Relaxed structures: SiGe

The amount of Ga in SiGe was varied, by putting it in place of one Si atom in cells of 54, 32 and 16 atoms. In each cell the atoms and the lattice relaxed.

Ga substituting for Si in SiGe (F-43m), 3.7% Ga, relaxed in PBE (GPAW):
{"group": "F-43m", "cell": {"a": 16.854}, "sites": [["Ga", "4a", 0, 0, 0], ["Ge", "4c", 0.25, 0.25, 0.25], ["Ge", "16e", "1/12", "1/12", "7/12"], ["Ge", "16e", 0.0841, 0.0841, 0.9159], ["Ge", "24g", 0.083, 0.25, 0.75], ["Ge", "48h", 0.0833, 0.0833, 0.2496], ["Si", "16e", 0.1666, 0.1666, 0.3334], ["Si", "16e", 0.1667, 0.1667, 0.6667], ["Si", "24f", 0, 0, 0.3331], ["Si", "48h", 0.0008, 0.1666, 0.8334]]}

Ga substituting for Si in SiGe (F-43m), 6.25% Ga, relaxed in PBE (GPAW):
{"group": "I-43m", "cell": {"a": 11.244}, "sites": [["Ga", "2a", 0, 0, 0], ["Ge", "8c", 0.1265, 0.1265, 0.8735], ["Ge", "24g", 0.1242, 0.1242, 0.3744], ["Si", "6b", 0, 0, 0.5], ["Si", "24g", 0.0014, 0.2506, 0.7494]]}

Ga substituting for Si in SiGe (F-43m), 12.5% Ga, relaxed in PBE (GPAW):
{"group": "F-43m", "cell": {"a": 11.267}, "sites": [["Ga", "4a", 0, 0, 0], ["Ge", "16e", 0.1252, 0.1252, 0.3748], ["Ge", "16e", 0.1257, 0.1257, 0.8743], ["Si", "4b", 0, 0, 0.5], ["Si", "24g", 0.0016, 0.25, 0.75]]}
